Relaxed structures: Mn2FeSi

In Mn2FeSi, every Fe atom was replaced by Cr, Co, Cu or Os. Each began in the structure of Mn2FeSi, and the atoms and the lattice relaxed within its symmetry.

Mn2FeSi (F-43m), spin-polarized, relaxed in PBEsol (GPAW) (doubtful):
{"group": "F-43m", "cell": {"a": 5.553}, "sites": [["Fe", "4b", 0, 0, 0.5], ["Mn", "4a", 0, 0, 0], ["Mn", "4c", 0.25, 0.25, 0.25], ["Si", "4d", 0.25, 0.25, 0.75]]}

Mn2FeSi (F-43m), spin-polarized, relaxed in WC (Quantum ESPRESSO) (doubtful):
{"group": "F-43m", "cell": {"a": 5.542}, "sites": [["Fe", "4b", 0, 0, 0.5], ["Mn", "4a", 0, 0, 0], ["Mn", "4c", 0.25, 0.25, 0.25], ["Si", "4d", 0.25, 0.25, 0.75]]}

Mn2FeSi (F-43m), spin-polarized, relaxed in OFR2 (VASP) (doubtful):
{"group": "F-43m", "cell": {"a": 5.539}, "sites": [["Fe", "4b", 0, 0, 0.5], ["Mn", "4a", 0, 0, 0], ["Mn", "4c", 0.25, 0.25, 0.25], ["Si", "4d", 0.25, 0.25, 0.75]]}

Mn2CoSi (F-43m), spin-polarized, relaxed in PBEsol (GPAW):
{"group": "F-43m", "cell": {"a": 5.567}, "sites": [["Co", "4b", 0, 0, 0.5], ["Mn", "4a", 0, 0, 0], ["Mn", "4c", 0.25, 0.25, 0.25], ["Si", "4d", 0.25, 0.25, 0.75]]}

Mn2CoSi (F-43m), spin-polarized, relaxed in WC (Quantum ESPRESSO):
{"group": "F-43m", "cell": {"a": 5.558}, "sites": [["Co", "4b", 0, 0, 0.5], ["Mn", "4a", 0, 0, 0], ["Mn", "4c", 0.25, 0.25, 0.25], ["Si", "4d", 0.25, 0.25, 0.75]]}

Mn2CoSi (F-43m), spin-polarized, relaxed in OFR2 (VASP) (doubtful):
{"group": "F-43m", "cell": {"a": 5.559}, "sites": [["Co", "4b", 0, 0, 0.5], ["Mn", "4a", 0, 0, 0], ["Mn", "4c", 0.25, 0.25, 0.25], ["Si", "4d", 0.25, 0.25, 0.75]]}

Mn2CuSi (F-43m), spin-polarized, relaxed in OFR2 (VASP) (doubtful):
{"group": "F-43m", "cell": {"a": 5.668}, "sites": [["Cu", "4b", 0, 0, 0.5], ["Mn", "4a", 0, 0, 0], ["Mn", "4c", 0.25, 0.25, 0.25], ["Si", "4d", 0.25, 0.25, 0.75]]}

Mn2OsSi (F-43m), spin-polarized, relaxed in PBEsol (GPAW):
{"group": "F-43m", "cell": {"a": 5.75}, "sites": [["Mn", "4a", 0, 0, 0], ["Mn", "4c", 0.25, 0.25, 0.25], ["Os", "4b", 0, 0, 0.5], ["Si", "4d", 0.25, 0.25, 0.75]]}

Mn2OsSi (F-43m), spin-polarized, relaxed in WC (Quantum ESPRESSO):
{"group": "F-43m", "cell": {"a": 5.753}, "sites": [["Mn", "4a", 0, 0, 0], ["Mn", "4c", 0.25, 0.25, 0.25], ["Os", "4b", 0, 0, 0.5], ["Si", "4d", 0.25, 0.25, 0.75]]}

Mn2OsSi (F-43m), spin-polarized, relaxed in OFR2 (VASP):
{"group": "F-43m", "cell": {"a": 5.749}, "sites": [["Mn", "4a", 0, 0, 0], ["Mn", "4c", 0.25, 0.25, 0.25], ["Os", "4b", 0, 0, 0.5], ["Si", "4d", 0.25, 0.25, 0.75]]}

Mn2OsSi (F-43m), held on the lattice of Mn2FeSi, spin-polarized, relaxed in PBEsol (GPAW):
{"group": "F-43m", "cell": {"a": 5.553}, "sites": [["Mn", "4a", 0, 0, 0], ["Mn", "4c", 0.25, 0.25, 0.25], ["Os", "4b", 0, 0, 0.5], ["Si", "4d", 0.25, 0.25, 0.75]]}

Mn2OsSi (F-43m), held on the lattice of Mn2FeSi, spin-polarized, relaxed in WC (Quantum ESPRESSO):
{"group": "F-43m", "cell": {"a": 5.542}, "sites": [["Mn", "4a", 0, 0, 0], ["Mn", "4c", 0.25, 0.25, 0.25], ["Os", "4b", 0, 0, 0.5], ["Si", "4d", 0.25, 0.25, 0.75]]}

Mn2OsSi (F-43m), held on the lattice of Mn2FeSi, spin-polarized, relaxed in OFR2 (VASP):
{"group": "F-43m", "cell": {"a": 5.539}, "sites": [["Mn", "4a", 0, 0, 0], ["Mn", "4c", 0.25, 0.25, 0.25], ["Os", "4b", 0, 0, 0.5], ["Si", "4d", 0.25, 0.25, 0.75]]}
